Relaxed structures: SnC3O8

In SnC3O8, one C atom in 6 (site 2 of 2) was replaced by B, Al or Ge. All runs used one cell of 24 atoms, in which the atoms and the lattice relaxed.

B substituting for C (site 2 of 2) in SnC3O8 (C2), 1 in 6, spin-polarized, relaxed in PBEsol (VASP):
{"group": "C2", "cell": {"a": 14.284, "b": 5.963, "c": 5.943, "beta": 114.51}, "sites": [["B", "2b", 0, 0.183, 0.5], ["C", "2a", 0, 0.6817, 0], ["C", "4c", 0.1017, 0.0047, 0.269], ["C", "4c", 0.1028, 0.5087, 0.7775], ["O", "4c", 0.0187, 0.5298, 0.8391], ["O", "4c", 0.0261, 0.0217, 0.3448], ["O", "4c", 0.0903, 0.7984, 0.1291], ["O", "4c", 0.092, 0.3074, 0.6551], ["O", "4c", 0.1037, 0.181, 0.1257], ["O", "4c", 0.1048, 0.684, 0.6308], ["O", "4c", 0.2035, 0.5134, 0.9776], ["O", "4c", 0.2056, 0.995, 0.4579], ["Sn", "4c", 0.2494, 0.2736, 0.2499]]}

Al substituting for C (site 2 of 2) in SnC3O8 (C2), 1 in 6, spin-polarized, relaxed in PBEsol (VASP):
{"group": "C2", "cell": {"a": 14.225, "b": 6.31, "c": 6.258, "beta": 114.69}, "sites": [["Al", "2b", 0, 0.8169, 0.5], ["C", "2a", 0, 0.3112, 0], ["C", "4c", 0.1088, 0.0127, 0.9508], ["C", "4c", 0.1143, 0.4805, 0.4106], ["O", "4c", 0.0171, 0.4524, 0.1898], ["O", "4c", 0.0444, 0.9987, 0.7294], ["O", "4c", 0.0916, 0.2031, 0.0594], ["O", "4c", 0.1024, 0.6656, 0.4995], ["O", "4c", 0.1075, 0.8426, 0.0882], ["O", "4c", 0.1137, 0.3103, 0.5487], ["O", "4c", 0.2053, 0.474, 0.3815], ["O", "4c", 0.2164, 0.029, 0.9892], ["Sn", "4c", 0.2473, 0.717, 0.2298]]}

Ge substituting for C (site 2 of 2) in SnC3O8 (C2), 1 in 6, relaxed in PBEsol (VASP):
{"group": "C2", "cell": {"a": 14.438, "b": 6.186, "c": 6.135, "beta": 114.41}, "sites": [["C", "2a", 0, 0.3214, 0], ["C", "4c", 0.1059, 0.0133, 0.9505], ["C", "4c", 0.1134, 0.4711, 0.4109], ["Ge", "2b", 0, 0.8042, 0.5], ["O", "4c", 0.0223, 0.4665, 0.1969], ["O", "4c", 0.0351, 0.0038, 0.7239], ["O", "4c", 0.0902, 0.2097, 0.0542], ["O", "4c", 0.1056, 0.8384, 0.0867], ["O", "4c", 0.11, 0.667, 0.5269], ["O", "4c", 0.1146, 0.2981, 0.5503], ["O", "4c", 0.2059, 0.4737, 0.3909], ["O", "4c", 0.2096, 0.0232, 0.9743], ["Sn", "4c", 0.2455, 0.7225, 0.2323]]}
